CaBi2V2O9 (Aea2)

The starting structure is that of SrBi2Ta2O9 (Aea2), with Ta replaced by V, and Sr replaced by Ca.

VASP relaxed the atoms and the lattice in PBE+U, with PBE PAW potentials (O, Ca_pv, V_pv, Bi), a 520 eV cutoff, Gaussian smearing of 0.05 eV, U = 3.25 eV on V d and 4×4×4 k-points along the computed cell's own vectors. r2SCAN was run once at that geometry, with no U, from the same starting spins. The spins are collinear and spin–orbit coupling is left out, so no moment has an orbital part. An atom's moment is the part within a sphere round it, so the atoms' moments needn't add up to the cell's.

Computing times, on virtual CPUs of a shared Intel Xeon server
Method | k-points | Work | Runs | Total CPU time
PBE+U (VASP) | 4×4×4 | 1 cell of 28 atoms, relaxed | 4 | 4.3 h
r2SCAN (VASP) | 4×4×4 | 1 cell of 28 atoms, fixed geometry | 1 | 2.2 h
A total includes any relaxation, mostly from another method's geometry, and further runs for band edges, spin states, other properties or references, whose cells and meshes can differ.

A machine-learned potential finds that the relaxed structure, once disturbed, distorts and gains about 15 meV per atom or more. The PBE+U formation energy is against the pure elements, each relaxed by the same method but with no U on V. It includes the fitted corrections of Wang et al. (2021) that the Materials Project uses: −0.687 eV for each O and −1.700 eV for each V. In a test on known compounds, such values lay typically 0.05 eV per atom from measured enthalpies, and over 0.18 in one case of ten. It doesn't show whether the crystal is stable against other compounds.

Property | Method and value
Net spin moment of the 28-atom cell | PBE+U gives 0.00 μB, r2SCAN gives 0.01 μB
Formation energy | PBE+U gives −2.314 eV/atom
Volume | PBE+U gives 12.92 Å³ per atom

In PBE+U the state given has no atom with a moment of 0.1 μB or more, and a gap at the computed k-points. Its spins started with sizes of 3 μB on V. The crystal was first relaxed from a start with parallel spins, and two other patterns of signs were then tried at that geometry. Both ended with much the same moments as the first. An order that wasn't tried may lie lower. The relaxation kept the symmetry of the atoms and their starting spins. Any distortions of under 0.02 Å were then averaged out.

The crystal is orthorhombic (Aea2). Its 28-atom cell in extended XYZ format, in Å:
28
Lattice="-5.4593 0 0 0 0 -5.5761 0 -11.8819 -2.788" pbc="T T T"
O -2.473 -3.632 -5.375
O -4.133 -5.915 -1.576
O -1.326 -5.967 -4.364
O -0.257 -3.632 -2.587
O 0 0 -2.463
O -2.73 0 -5.251
O -3.785 -10.222 -4.265
O -1.675 -1.66 -1.477
O -1.567 -9.976 -6.51
O -1.403 -5.967 -1.576
O -1.163 -9.976 -3.722
O -1.055 -1.66 -4.265
O -4.296 -1.906 -0.934
O -4.404 -10.222 -7.053
O -5.202 -8.25 -5.375
O -3.893 -1.906 -3.722
O -2.987 -8.25 -2.587
O -4.056 -5.915 -4.364
Ca 0 0 -0.122
Ca -2.73 0 -2.91
V -2.716 -9.969 -2.92
V -2.743 -1.913 -5.708
V -0.014 -9.969 -5.708
V -5.445 -1.913 -2.92
Bi -5.358 -7.226 -3.134
Bi -0.101 -4.656 -5.922
Bi -2.629 -4.656 -3.134
Bi -2.831 -7.226 -5.922

Spin moments in μB, in the same order of atoms:
PBE+U: 0.00 0.00 0.00 0.00 0.00 0.00 0.00 0.00 0.00 0.00 0.00 0.00 0.00 0.00 0.00 0.00 0.00 0.00 0.00 0.00 0.00 0.00 0.00 0.00 0.00 0.00 0.00 0.00
r2SCAN: 0.00 0.00 0.00 0.00 0.00 0.00 0.00 0.00 0.00 0.00 0.00 0.00 0.00 0.00 0.00 0.00 0.00 0.00 0.00 0.00 0.00 0.00 0.00 0.00 0.00 0.00 0.00 0.00